Relaxed structures from a DFT study of Al on C's site in Si2CN4 (Aea2)

They can include metastable forms and reference structures, such as a clean host or a free molecule. Learned potentials proposed many of the starting structures, and made any amorphous part.

A periodic cell (AlC11N48Si24, charge -1), relaxed in r2SCAN:
84
Lattice="10.9346 0 0 5.4673 -6.963 -7.2743 5.4673 6.963 -7.2743" pbc="T T T"
C 16.326 0.036 -14.303
Al 10.466 -0.232 -13.721
N 19.855 -0.964 -12.393
C 19.263 0.083 -12.067
N 13.835 -1.178 -11.786
C 13.654 0.015 -11.827
N 18.782 1.142 -11.806
N 13.484 1.21 -11.786
Si 13.114 -4.174 -9.687
Si 7.649 -4.085 -9.711
Si 15.853 -2.877 -9.673
Si 10.393 -2.816 -9.707
Si 16.929 2.761 -9.726
Si 11.413 2.869 -9.715
Si 14.21 4.106 -9.677
Si 8.671 4.163 -9.701
N 16.719 1.095 -9.589
N 10.722 -1.163 -9.505
C 16.442 -0.072 -9.514
C 10.879 0.035 -9.516
N 11.02 1.232 -9.488
N 16.187 -1.244 -9.401
N 12.922 3.207 -8.958
N 11.609 -3.761 -8.934
N 17.071 -3.834 -8.926
N 8.879 -3.156 -8.938
N 14.336 -3.225 -8.939
N 7.488 3.159 -8.948
N 15.661 3.57 -8.949
N 10.195 3.829 -8.945
Si 11.441 -4.114 -7.261
Si 8.682 -2.835 -7.256
Si 14.175 -2.792 -7.278
Si 7.687 2.73 -7.278
Si 13.092 2.815 -7.294
Si 15.982 3.943 -7.27
Si 10.341 4.172 -7.267
Si 5.864 -4.186 -7.193
N 8.393 1.182 -7.168
N 13.535 -1.232 -7.115
C 8.314 -0.021 -7.09
C 13.473 -0.029 -7.123
N 13.365 1.169 -7.083
N 11.025 -5.733 -7.001
N 8.26 -1.221 -6.963
N 5.792 5.339 -6.979
N 10.695 5.805 -6.989
N 5.143 -5.521 -6.632
N 15.726 -2.881 -6.561
N 14.38 3.657 -6.553
N 7.48 -3.82 -6.532
N 12.978 -3.815 -6.523
N 10.229 -3.133 -6.519
N 6.132 2.724 -6.536
N 11.595 3.237 -6.528
N 8.835 3.793 -6.511
Si 7.626 -4.134 -4.855
Si 13.089 -4.127 -4.852
Si 4.891 -2.775 -4.859
Si 14.293 4.187 -4.945
Si 10.365 -2.759 -4.842
Si 6.004 2.717 -4.827
Si 11.486 2.905 -4.848
Si 8.694 4.155 -4.836
N 10.719 -1.113 -4.602
C 11 0.063 -4.612
N 11.294 1.236 -4.574
N 5.16 -1.176 -4.387
C 5.402 -0.001 -4.369
N 5.631 1.177 -4.244
N 6.127 -3.721 -4.101
N 11.591 -3.739 -4.109
N 3.395 -3.228 -4.097
N 8.851 -3.141 -4.103
N 7.505 3.159 -4.09
N 12.969 3.442 -4.094
N 4.795 3.764 -4.109
N 10.213 3.772 -4.091
N 2.632 1.242 -2.372
C 2.71 0.037 -2.316
N 2.809 -1.164 -2.249
N 7.957 1.145 -2.165
N 8.501 -1.205 -2.06
C 8.228 -0.03 -2.147

A periodic cell (AlC11N48Si24, charge +3, atomic moments summing to 1.3 μB), relaxed in r2SCAN:
84
Lattice="10.9346 0 0 5.4673 -6.963 -7.2743 5.4673 6.963 -7.2743" pbc="T T T"
C 16.159 0.111 -14.36
N 13.654 -1.142 -12.306
C 13.572 0.043 -11.938
C 19.152 0.101 -11.9
N 19.024 1.301 -11.916
N 19.279 -1.097 -11.827
N 13.497 1.209 -11.728
Si 7.648 -4.16 -9.792
Si 13.129 -4.107 -9.696
Si 10.371 -2.801 -9.718
Si 15.833 -2.762 -9.746
Si 11.44 2.815 -9.678
Si 16.867 2.813 -9.746
Si 8.661 4.108 -9.689
Si 14.185 4.218 -9.699
C 16.391 0 -9.505
N 16.415 1.201 -9.53
N 10.638 -1.169 -9.384
N 16.367 -1.209 -9.423
C 10.858 0.019 -9.401
N 11.072 1.207 -9.351
N 17.049 -3.821 -8.986
N 11.607 -3.748 -8.966
N 8.869 -3.291 -8.963
N 14.323 -3.059 -8.982
N 7.476 3.068 -8.98
N 12.955 3.243 -8.969
N 10.209 3.836 -8.976
N 15.703 3.82 -8.969
Si 11.489 -4.073 -7.296
Si 6.044 -3.757 -7.32
Si 8.743 -2.87 -7.305
Si 14.157 -2.679 -7.307
Si 7.59 2.655 -7.312
Si 13.132 2.949 -7.288
Si 15.93 4.131 -7.292
Si 10.34 4.231 -7.329
N 8.235 -1.282 -7.058
N 10.084 5.978 -7.087
N 6.381 6.756 -7.122
N 11.183 -5.774 -7.035
N 13.929 -1.042 -7.014
C 8.207 -0.077 -7.037
C 13.674 0.142 -7.004
N 8.177 1.131 -6.954
Al 8.017 5.738 -7.036
N 13.425 1.322 -6.932
N 5.905 5.579 -6.949
N 8.719 3.883 -6.627
N 14.366 3.939 -6.564
N 7.507 -3.868 -6.52
N 12.969 -3.665 -6.541
N 10.223 -3.202 -6.532
N 15.671 -3.15 -6.511
N 6.085 2.989 -6.546
N 11.598 3.409 -6.548
Si 13.106 -4.061 -4.868
Si 10.371 -2.746 -4.868
Si 11.434 2.91 -4.903
Si 8.654 4.136 -4.86
Si 14.194 4.259 -4.873
Si 7.632 -4.1 -4.793
Si 4.912 -2.775 -4.8
Si 5.936 2.789 -4.837
N 10.725 -1.105 -4.695
C 10.876 0.092 -4.732
N 11.024 1.292 -4.726
N 5.41 -1.196 -4.597
C 5.483 0.007 -4.544
N 5.567 1.201 -4.418
N 10.185 3.869 -4.153
N 6.095 -3.815 -4.096
N 11.588 -3.721 -4.124
N 8.85 -3.112 -4.113
N 3.359 -3.048 -4.099
N 7.468 3.202 -4.108
N 12.947 3.259 -4.15
N 4.757 3.833 -4.123
N 2.477 1.09 -2.429
C 2.584 -0.065 -2.182
C 8.237 0.072 -2.163
N 8.371 -1.124 -2.138
N 8.107 1.272 -2.113
N 2.694 -1.253 -1.785

A periodic cell (AlC23N96Si48, charge -1), relaxed in r2SCAN:
168
Lattice="0 -13.9259 0 0 0 -14.5487 10.9346 -6.963 -7.2743" pbc="T T T"
N 10.564 -19.275 -21.419
N 10.239 -16.687 -21.085
Si 7.655 -18.115 -19.391
Si 10.342 -16.651 -19.377
Si 8.796 -9.813 -19.442
N 8.499 -8.159 -19.223
C 8.21 -6.99 -19.169
N 7.917 -5.825 -19.056
N 10.589 -15.078 -18.814
N 7.525 -10.712 -18.663
N 10.277 -10.229 -18.664
N 8.857 -17.144 -18.64
Si 8.698 -16.763 -16.972
Si 7.691 -11.106 -16.998
Si 4.942 -9.795 -16.983
Si 10.43 -9.806 -17.007
Si 5.978 -4.151 -16.97
C 8.171 -13.946 -16.757
N 8.072 -12.743 -16.774
N 10.781 -8.161 -16.784
N 8.262 -15.149 -16.68
N 5.312 -8.167 -16.723
C 5.451 -6.969 -16.746
N 5.588 -5.773 -16.708
N 7.498 -17.748 -16.222
N 10.217 -17.113 -16.224
N 6.175 -10.755 -16.238
N 3.436 -10.162 -16.231
N 8.918 -10.158 -16.235
N 4.783 -3.161 -16.217
Si 10.378 -16.748 -14.554
Si 6.013 -11.107 -14.559
Si 3.258 -9.779 -14.56
Si 8.756 -9.794 -14.561
Si 2.256 -4.198 -14.551
Si 7.648 -18.087 -14.547
Si 4.926 -16.742 -14.538
Si 0.401 -10.934 -14.519
C 2.926 -6.943 -14.4
N 2.961 -5.739 -14.445
N 5.335 -15.124 -14.268
N 10.745 -15.117 -14.299
C 5.493 -13.931 -14.312
N 5.66 -12.737 -14.297
N 8.397 -8.164 -14.308
N 2.929 -8.146 -14.304
C 8.209 -6.974 -14.314
N 8.024 -5.784 -14.259
Al 0 -0.004 -14.298
N 0.372 -1.622 -14.135
N 6.139 -17.724 -13.794
N 8.866 -17.114 -13.807
N 1.997 -10.671 -13.819
N 7.527 -10.743 -13.803
N 4.778 -10.16 -13.813
N 10.264 -10.152 -13.801
N 0.697 -4.211 -13.811
N 3.406 -3.139 -13.788
Si 2.141 -11.076 -12.168
Si 8.706 -16.751 -12.133
Si 7.679 -11.099 -12.121
Si 4.92 -9.8 -12.138
Si 10.42 -9.79 -12.122
Si 0.595 -4.242 -12.102
Si 5.986 -4.157 -12.118
Si 3.279 -2.774 -12.117
N 8.303 -15.125 -11.902
C 2.727 -13.899 -11.892
C 8.182 -13.926 -11.903
N 2.445 -12.728 -11.949
N 8.059 -12.726 -11.851
N 5.283 -8.171 -11.864
N 10.799 -8.161 -11.869
C 5.443 -6.976 -11.894
N 5.604 -5.782 -11.863
N 3.015 -15.065 -11.777
C 0.002 -6.964 -11.592
N 0.35 -5.814 -11.532
N 7.507 -17.733 -11.376
N 10.226 -17.094 -11.389
N 0.659 -10.665 -11.39
N 6.155 -10.745 -11.386
N 3.409 -10.173 -11.389
N 8.9 -10.132 -11.37
N 2.079 -3.746 -11.365
N 4.791 -3.173 -11.368
Si 7.661 -18.104 -9.697
Si 4.958 -16.736 -9.697
Si 10.348 -16.713 -9.71
Si 0.506 -11.085 -9.732
Si 5.993 -11.092 -9.708
Si 3.245 -9.78 -9.723
Si 8.784 -9.817 -9.671
Si 2.238 -4.125 -9.697
N 10.509 -15.054 -9.487
C 5.484 -13.918 -9.474
N 0.158 -12.731 -9.507
N 2.868 -8.143 -9.491
C 8.251 -6.997 -9.452
C 2.766 -6.94 -9.48
N 7.961 -5.829 -9.496
C 0.002 -0.001 -9.536
N 5.351 -15.115 -9.436
N 5.619 -12.719 -9.45
N 2.676 -5.738 -9.407
N 8.551 -8.165 -9.348
N 2.018 -10.729 -8.961
N 7.499 -10.725 -8.957
N 4.761 -10.132 -8.963
N 6.152 -17.726 -8.942
N 8.869 -17.148 -8.939
N 10.248 -10.315 -8.94
N 0.718 -3.778 -8.949
N 3.438 -3.139 -8.947
Si 8.681 -16.695 -7.277
Si 2.18 -11.093 -7.287
Si 7.676 -11.11 -7.285
Si 4.922 -9.779 -7.284
Si 0.558 -4.142 -7.279
Si 6.008 -4.145 -7.264
Si 3.287 -2.8 -7.272
N 7.983 -15.151 -7.168
Si 10.536 -9.962 -7.243
C 8.008 -13.947 -7.127
C 0.001 -6.963 -7.051
N 2.909 -15.104 -6.985
C 2.726 -13.914 -7.04
N 2.54 -12.723 -7.034
N 7.996 -12.745 -7.034
N 5.274 -8.15 -7.018
C 5.44 -6.956 -7.038
N 0.192 -5.773 -7.02
N 5.597 -5.763 -6.997
N 7.529 -17.751 -6.513
N 0.671 -10.738 -6.527
N 6.157 -10.725 -6.539
N 8.94 -10.222 -6.544
N 3.407 -10.144 -6.529
N 2.07 -3.774 -6.533
N 4.797 -3.162 -6.52
Si 6.015 -11.085 -4.864
Si 2.231 -4.137 -4.859
Si 4.949 -16.73 -4.844
Si 0.516 -11.1 -4.848
Si 3.255 -9.789 -4.848
N 5.331 -15.104 -4.584
C 5.492 -13.91 -4.619
N 0.138 -12.729 -4.593
N 5.652 -12.715 -4.592
N 2.87 -8.163 -4.577
C 2.753 -6.962 -4.628
N 2.638 -5.762 -4.626
C 0.001 0 -4.621
N 6.143 -17.714 -4.094
N 2.036 -10.758 -4.097
N 4.779 -10.141 -4.113
N 0.711 -3.795 -4.115
N 3.429 -3.156 -4.102
Si 2.153 -11.071 -2.398
Si 0.588 -4.179 -2.437
Si 3.272 -2.786 -2.422
N 2.965 -15.062 -2.222
C 2.686 -13.892 -2.179
C 0 -6.965 -2.238
N 0.426 -5.839 -2.219
N 2.395 -12.722 -2.074
N 0.689 -10.577 -1.666
N 2.067 -3.745 -1.666

A periodic cell (AlC23N96Si48, charge +1, atomic moments summing to 1.3 μB), relaxed in r2SCAN:
168
Lattice="0 -13.9259 0 0 0 -14.5487 10.9346 -6.963 -7.2743" pbc="T T T"
N 10.795 -19.582 -21.246
N 10.256 -17.082 -21.073
Al 10.36 -7.288 -20.827
N 8.964 -7.902 -19.657
Si 8.858 -9.767 -19.494
Si 7.625 -17.986 -19.373
Si 10.414 -16.764 -19.388
C 8.344 -6.854 -19.305
N 10.75 -15.141 -19.122
C 10.926 -13.955 -19.057
N 7.895 -5.788 -19.063
N 7.536 -10.46 -18.665
N 10.322 -10.131 -18.682
N 6.145 -17.614 -18.629
N 8.904 -17.134 -18.631
Si 8.743 -16.685 -16.962
Si 7.716 -11.001 -17.017
Si 4.933 -9.761 -16.971
Si 10.464 -9.764 -16.987
Si 6.007 -4.102 -16.958
C 8.243 -13.843 -16.866
N 8.122 -12.643 -16.927
N 8.37 -15.043 -16.778
N 10.825 -8.125 -16.803
C 5.468 -6.934 -16.754
N 5.694 -5.75 -16.766
N 5.254 -8.121 -16.698
N 6.199 -10.698 -16.253
N 7.522 -17.648 -16.218
N 10.257 -17.047 -16.215
N 3.431 -10.178 -16.228
N 8.942 -10.083 -16.238
N 4.777 -3.182 -16.208
Si 7.688 -18.053 -14.551
Si 6.047 -11.119 -14.585
Si 2.289 -4.267 -14.565
Si 4.941 -16.754 -14.534
Si 10.414 -16.72 -14.527
Si 0.522 -11.159 -14.515
Si 3.274 -9.866 -14.546
Si 8.769 -9.763 -14.548
N 5.711 -12.761 -14.396
N 2.805 -5.857 -14.354
N 0.279 -1.576 -14.448
C 5.499 -13.946 -14.344
N 8.377 -8.146 -14.263
C 2.819 -7.063 -14.321
C 8.229 -6.95 -14.325
N 8.076 -5.755 -14.336
N 5.29 -15.13 -14.235
N 10.788 -15.102 -14.241
N 2.841 -8.265 -14.224
N 6.172 -17.723 -13.8
N 8.899 -17.093 -13.784
N 2.065 -10.856 -13.803
N 7.553 -10.754 -13.822
N 4.801 -10.2 -13.82
N 10.284 -10.124 -13.807
N 0.737 -4.08 -13.792
N 3.431 -3.226 -13.798
Si 8.744 -16.775 -12.098
Si 2.207 -11.161 -12.113
Si 7.695 -11.133 -12.145
Si 4.952 -9.822 -12.15
Si 10.442 -9.811 -12.122
Si 0.589 -4.24 -12.084
Si 6.013 -4.181 -12.131
Si 3.291 -2.865 -12.126
N 2.863 -15.174 -11.868
C 2.72 -13.977 -11.857
C 8.226 -13.957 -11.869
N 8.067 -12.761 -11.886
N 5.317 -8.193 -11.895
C 5.468 -6.997 -11.912
N 5.617 -5.802 -11.871
N 8.386 -15.151 -11.788
N 2.539 -12.787 -11.784
N 10.841 -8.204 -11.803
N 0.155 -5.804 -11.645
N 7.528 -17.767 -11.37
N 10.255 -17.174 -11.361
N 0.698 -10.754 -11.367
N 6.175 -10.777 -11.397
N 3.438 -10.188 -11.392
N 8.912 -10.161 -11.391
N 2.096 -3.846 -11.366
N 4.809 -3.199 -11.381
Si 7.663 -18.163 -9.701
Si 10.414 -16.868 -9.679
Si 4.975 -16.756 -9.71
Si 0.532 -11.071 -9.682
Si 5.999 -11.121 -9.721
Si 8.786 -9.865 -9.705
Si 3.276 -9.789 -9.725
Si 2.25 -4.157 -9.68
N 5.368 -15.135 -9.459
C 0.017 -13.889 -9.478
C 5.494 -13.937 -9.474
N 2.902 -8.16 -9.5
C 2.762 -6.964 -9.459
N 7.975 -5.889 -9.462
N 0.124 -12.691 -9.402
N 5.622 -12.739 -9.426
C 8.284 -7.054 -9.427
N 2.621 -5.77 -9.358
N 10.793 -15.262 -9.341
N 8.612 -8.215 -9.303
N 7.509 -10.76 -8.969
N 2.054 -10.735 -8.953
N 10.255 -10.42 -8.992
N 4.79 -10.138 -8.969
N 0.728 -3.769 -8.956
N 3.458 -3.163 -8.958
N 6.167 -17.745 -8.938
N 8.897 -17.231 -8.939
Si 8.731 -16.782 -7.293
Si 2.218 -11.088 -7.278
Si 7.66 -11.149 -7.306
Si 10.508 -10.069 -7.345
Si 4.943 -9.766 -7.296
Si 0.565 -4.131 -7.279
Si 5.987 -4.135 -7.256
Si 3.288 -2.785 -7.291
N 8.316 -15.167 -7.072
C 8.156 -13.973 -7.089
C 2.748 -13.899 -7.053
N 2.881 -15.097 -7.043
N 7.986 -12.781 -7.046
N 2.614 -12.703 -7.003
N 5.327 -8.138 -7.038
C 0.022 -6.946 -7.021
C 5.449 -6.94 -7.027
N 0.189 -5.753 -7.014
N 5.588 -5.744 -6.941
N 8.954 -10.253 -6.573
N 7.526 -17.748 -6.507
N 0.7 -10.741 -6.529
N 6.177 -10.713 -6.538
N 3.433 -10.115 -6.532
N 2.087 -3.774 -6.548
N 4.806 -3.111 -6.524
Si 0.55 -11.143 -4.86
Si 6.042 -11.011 -4.853
Si 3.256 -9.774 -4.851
Si 2.259 -4.144 -4.881
Si 4.924 -16.646 -4.847
N 5.26 -15.003 -4.603
C 5.545 -13.83 -4.595
N 0.211 -12.778 -4.628
N 2.848 -8.158 -4.581
C 2.778 -6.954 -4.634
N 2.716 -5.75 -4.627
C 0.057 -0.046 -4.608
N 5.847 -12.66 -4.532
N 2.059 -10.772 -4.099
N 4.783 -10.107 -4.106
N 0.723 -3.86 -4.142
N 3.423 -3.128 -4.103
Si 0.603 -4.301 -2.491
Si 2.223 -11.164 -2.427
Si 3.259 -2.843 -2.41
N 0.349 -5.952 -2.296
C 2.747 -13.973 -2.171
N 2.633 -12.775 -2.189
C 0.096 -7.125 -2.213
N 2.875 -15.166 -2.095
N 0.697 -10.88 -1.658
N 2.077 -3.878 -1.687

A periodic cell (AlC23N96Si48, charge +3, atomic moments summing to 1.3 μB), relaxed in r2SCAN:
168
Lattice="0 -13.9259 0 0 0 -14.5487 10.9346 -6.963 -7.2743" pbc="T T T"
N 10.229 -17.169 -21.055
Si 7.647 -18.041 -19.411
Si 10.392 -16.777 -19.35
Si 8.786 -9.727 -19.404
N 10.855 -15.175 -19.208
C 8.245 -6.921 -19.169
N 8.035 -5.735 -19.184
N 8.466 -8.104 -19.094
N 7.553 -10.695 -18.669
N 10.285 -10.158 -18.66
N 8.872 -17.089 -18.642
Si 8.713 -16.723 -16.964
Si 7.729 -11.077 -17.001
Si 4.954 -9.803 -16.979
Si 10.444 -9.771 -16.983
Si 6.006 -4.175 -16.994
N 10.88 -8.155 -16.771
N 8.299 -15.108 -16.691
C 8.209 -13.904 -16.746
N 8.101 -12.703 -16.733
C 5.405 -6.984 -16.708
N 5.615 -5.797 -16.736
N 5.171 -8.167 -16.609
N 2.736 -15.248 -16.327
N 7.501 -17.716 -16.225
N 10.242 -17.069 -16.235
N 6.203 -10.74 -16.236
N 3.456 -10.317 -16.219
N 8.922 -10.095 -16.235
N 4.772 -3.192 -16.236
Si 4.906 -16.728 -14.588
Si 10.4 -16.704 -14.558
Si 6.093 -11.089 -14.568
Si 0.623 -10.772 -14.581
Si 3.338 -9.895 -14.565
Si 8.774 -9.728 -14.56
Si 2.174 -4.363 -14.567
Si 7.656 -18.04 -14.546
N 4.656 -14.976 -14.354
N 0.958 -14.2 -14.394
C 5.263 -13.879 -14.378
N 5.742 -12.796 -14.357
Al 2.595 -15.216 -14.305
N 10.743 -15.082 -14.285
C 10.92 -13.89 -14.29
N 2.844 -8.298 -14.314
N 8.381 -8.104 -14.305
C 2.816 -7.094 -14.299
C 8.136 -6.925 -14.286
N 2.79 -5.885 -14.225
N 7.869 -5.748 -14.204
N 0.49 -1.452 -14.197
N 3.286 -3.13 -13.876
N 6.142 -17.551 -13.789
N 8.886 -17.091 -13.805
N 2.085 -10.864 -13.776
N 7.567 -10.724 -13.798
N 4.816 -10.235 -13.787
N 10.279 -10.084 -13.805
N 0.669 -4.051 -13.799
N 2.762 -15.114 -12.299
Si 8.732 -16.713 -12.133
Si 7.716 -11.062 -12.108
Si 4.969 -9.76 -12.123
Si 10.444 -9.757 -12.127
Si 0.522 -4.238 -12.082
Si 5.993 -4.087 -12.122
Si 3.232 -2.871 -12.099
Si 2.206 -11.094 -12.049
N 5.274 -8.104 -11.986
C 5.428 -6.907 -11.976
N 8.392 -15.084 -11.857
C 2.675 -13.929 -11.939
C 8.228 -13.888 -11.881
N 5.56 -5.706 -11.936
N 2.59 -12.76 -11.754
N 8.053 -12.696 -11.849
N 10.885 -8.156 -11.816
C 0.05 -7.02 -11.824
N 0.202 -5.835 -11.664
N 7.5 -17.667 -11.377
N 10.25 -17.109 -11.394
N 0.677 -10.798 -11.357
N 6.196 -10.689 -11.367
N 3.444 -10.136 -11.377
N 8.927 -10.086 -11.369
N 2.047 -3.808 -11.358
N 4.755 -3.111 -11.392
Si 7.654 -18.046 -9.703
Si 10.397 -16.766 -9.735
Si 4.928 -16.677 -9.694
Si 0.527 -11.108 -9.654
Si 6.043 -11.045 -9.686
Si 3.286 -9.754 -9.689
Si 8.792 -9.734 -9.688
Si 2.223 -4.144 -9.658
N 5.262 -15.045 -9.501
C 5.483 -13.859 -9.482
N 2.888 -8.137 -9.467
C 2.772 -6.939 -9.451
N 8.014 -5.742 -9.451
C 0.038 -13.918 -9.447
N 5.687 -12.674 -9.425
N 8.514 -8.101 -9.377
C 8.259 -6.924 -9.445
N 2.66 -5.741 -9.386
N 10.928 -15.215 -9.347
N 0.148 -12.719 -9.35
N 6.148 -17.644 -8.957
N 8.899 -17.086 -8.958
N 2.064 -10.733 -8.96
N 10.301 -10.177 -8.951
N 4.806 -10.092 -8.951
N 3.415 -3.113 -8.956
N 7.556 -10.678 -8.947
N 0.7 -3.794 -8.947
Si 8.705 -16.691 -7.295
Si 2.226 -11.07 -7.276
Si 7.725 -11.034 -7.275
Si 10.513 -9.872 -7.275
Si 4.969 -9.725 -7.274
Si 0.541 -4.125 -7.267
Si 5.981 -4.087 -7.276
Si 3.259 -2.764 -7.269
N 2.87 -15.078 -6.993
N 8.497 -15.048 -7.02
C 2.729 -13.881 -7.018
C 8.305 -13.852 -7.036
N 2.586 -12.686 -6.978
N 8.134 -12.659 -6.995
N 5.322 -8.099 -7.006
C 5.474 -6.904 -7.038
N 0.156 -5.736 -6.955
N 5.627 -5.708 -7.011
N 7.5 -17.635 -6.53
N 0.698 -10.703 -6.547
N 6.205 -10.686 -6.532
N 3.449 -10.102 -6.533
N 8.96 -10.039 -6.545
N 2.063 -3.765 -6.532
N 4.776 -3.11 -6.516
Si 0.535 -11.102 -4.892
Si 6.04 -11.066 -4.865
Si 3.285 -9.75 -4.861
Si 2.219 -4.143 -4.869
Si 4.93 -16.686 -4.838
C 0.051 -13.92 -4.613
C 5.48 -13.883 -4.589
N 0.169 -12.72 -4.606
N 5.669 -12.694 -4.601
N 2.872 -8.145 -4.553
C 2.771 -6.944 -4.601
N 2.673 -5.741 -4.575
N 5.282 -15.072 -4.495
N 6.134 -17.691 -4.105
N 2.059 -10.751 -4.127
N 4.799 -10.119 -4.104
N 0.697 -3.82 -4.118
N 3.392 -3.113 -4.093
Si 2.225 -11.181 -2.497
Si 0.515 -4.227 -2.467
N 2.53 -12.893 -2.368
Si 3.231 -2.922 -2.417
C 2.633 -14.057 -2.161
C 0.036 -7.045 -2.185
N 0.095 -5.846 -2.22
N 0.697 -10.845 -1.692
N 2.052 -3.955 -1.683

A periodic cell (AlC23N96Si48, atomic moments summing to 0.7 μB), relaxed in r2SCAN:
168
Lattice="0 -13.9259 0 0 0 -14.5487 10.9346 -6.963 -7.2743" pbc="T T T"
N 10.611 -19.538 -21.337
N 10.271 -16.94 -21.091
Al 10.437 -7.237 -20.821
N 8.976 -7.881 -19.632
Si 8.867 -9.722 -19.507
Si 7.627 -17.995 -19.384
Si 10.395 -16.71 -19.403
C 8.345 -6.841 -19.306
N 7.871 -5.783 -19.059
N 10.669 -15.098 -19.011
C 10.925 -13.926 -18.975
N 7.535 -10.433 -18.675
N 10.309 -10.143 -18.68
N 8.888 -17.119 -18.642
Si 8.725 -16.673 -16.977
Si 7.711 -10.982 -17.031
Si 10.459 -9.758 -16.999
Si 4.916 -9.75 -16.975
Si 5.995 -4.089 -16.968
C 8.223 -13.831 -16.877
N 8.114 -12.631 -16.95
N 8.332 -15.033 -16.771
N 10.825 -8.117 -16.814
C 5.454 -6.921 -16.761
N 5.669 -5.735 -16.766
N 5.251 -8.111 -16.709
N 6.19 -10.685 -16.262
N 7.511 -17.642 -16.224
N 10.238 -17.035 -16.221
N 3.413 -10.162 -16.235
N 8.937 -10.074 -16.24
N 4.77 -3.161 -16.214
Si 7.675 -18.036 -14.556
Si 6.033 -11.104 -14.593
Si 8.764 -9.747 -14.555
Si 2.27 -4.268 -14.562
Si 4.925 -16.742 -14.538
Si 10.4 -16.708 -14.536
Si 0.441 -11.174 -14.515
Si 3.232 -9.863 -14.55
N 5.725 -12.751 -14.398
N 2.867 -5.845 -14.386
N 10.768 -15.086 -14.257
C 5.5 -13.934 -14.35
N 8.396 -8.123 -14.281
C 2.839 -7.05 -14.335
C 8.231 -6.93 -14.333
N 8.069 -5.736 -14.335
N 5.288 -15.118 -14.247
N 2.823 -8.252 -14.223
N 0.386 -1.582 -14.237
N 6.159 -17.71 -13.804
N 8.887 -17.074 -13.792
N 2.023 -10.852 -13.819
N 7.538 -10.724 -13.826
N 4.775 -10.199 -13.832
N 10.274 -10.12 -13.809
N 0.708 -4.158 -13.814
N 3.416 -3.214 -13.798
Si 4.928 -9.819 -12.163
Si 8.734 -16.75 -12.105
Si 2.169 -11.149 -12.137
Si 7.686 -11.105 -12.149
Si 10.433 -9.794 -12.124
Si 0.586 -4.23 -12.104
Si 6.011 -4.172 -12.134
Si 3.29 -2.833 -12.131
C 8.211 -13.932 -11.889
N 8.051 -12.737 -11.909
N 5.284 -8.186 -11.911
C 5.463 -6.994 -11.928
N 5.643 -5.802 -11.889
N 2.973 -15.131 -11.825
N 8.372 -15.126 -11.811
C 2.725 -13.954 -11.846
N 2.459 -12.778 -11.789
N 10.816 -8.179 -11.832
N 0.235 -5.79 -11.57
N 7.522 -17.739 -11.374
N 10.246 -17.142 -11.37
N 6.166 -10.754 -11.403
N 0.677 -10.711 -11.378
N 3.42 -10.195 -11.402
N 8.907 -10.148 -11.389
N 2.084 -3.795 -11.372
N 4.804 -3.203 -11.379
Si 7.666 -18.125 -9.699
Si 10.409 -16.83 -9.684
Si 4.97 -16.74 -9.714
Si 0.512 -11.053 -9.702
Si 6.002 -11.101 -9.726
Si 3.263 -9.781 -9.739
Si 8.79 -9.834 -9.698
Si 2.245 -4.133 -9.694
N 5.369 -15.119 -9.469
C 0.005 -13.878 -9.504
C 5.491 -13.92 -9.489
N 2.894 -8.145 -9.521
C 2.764 -6.946 -9.485
N 7.974 -5.845 -9.476
N 10.789 -15.215 -9.389
N 0.103 -12.678 -9.434
N 5.613 -12.72 -9.447
N 8.53 -8.191 -9.353
C 8.254 -7.018 -9.448
N 2.639 -5.749 -9.389
N 2.036 -10.717 -8.96
N 7.514 -10.749 -8.975
N 10.271 -10.328 -8.981
N 4.779 -10.126 -8.977
N 0.728 -3.753 -8.954
N 3.454 -3.148 -8.957
N 6.164 -17.72 -8.939
N 8.889 -17.175 -8.945
Si 8.732 -16.739 -7.289
Si 2.202 -11.07 -7.285
Si 7.68 -11.111 -7.305
Si 10.552 -9.973 -7.314
Si 4.936 -9.749 -7.304
Si 0.564 -4.116 -7.28
Si 5.993 -4.112 -7.258
Si 3.288 -2.772 -7.289
N 8.209 -15.143 -7.099
C 2.733 -13.887 -7.062
C 8.115 -13.941 -7.092
N 5.298 -8.116 -7.051
N 2.882 -15.082 -7.037
N 2.58 -12.693 -7.028
N 7.996 -12.744 -7.027
C 0.016 -6.933 -7.033
C 5.434 -6.918 -7.038
N 0.2 -5.743 -7.023
N 5.575 -5.723 -6.955
N 8.958 -10.206 -6.583
N 7.528 -17.728 -6.514
N 0.688 -10.722 -6.532
N 6.179 -10.684 -6.55
N 3.43 -10.112 -6.537
N 2.083 -3.756 -6.547
N 4.806 -3.092 -6.525
Si 0.539 -11.119 -4.86
Si 6.047 -10.986 -4.865
Si 3.253 -9.768 -4.855
Si 2.249 -4.124 -4.876
Si 4.924 -16.633 -4.847
N 5.256 -14.987 -4.602
C 0.038 -13.948 -4.622
C 5.546 -13.813 -4.604
N 0.195 -12.753 -4.635
N 5.849 -12.643 -4.553
N 2.852 -8.145 -4.602
C 2.766 -6.942 -4.641
N 2.686 -5.739 -4.623
N 6.141 -17.606 -4.089
N 2.05 -10.754 -4.103
N 4.779 -10.097 -4.111
N 0.719 -3.825 -4.139
N 3.425 -3.123 -4.105
Si 0.585 -4.246 -2.477
Si 2.196 -11.147 -2.424
Si 3.248 -2.827 -2.413
N 0.286 -5.89 -2.288
C 2.726 -13.956 -2.181
N 2.627 -12.755 -2.194
C 0.065 -7.071 -2.229
N 2.849 -15.151 -2.123
N 0.676 -10.846 -1.666
N 2.075 -3.864 -1.686
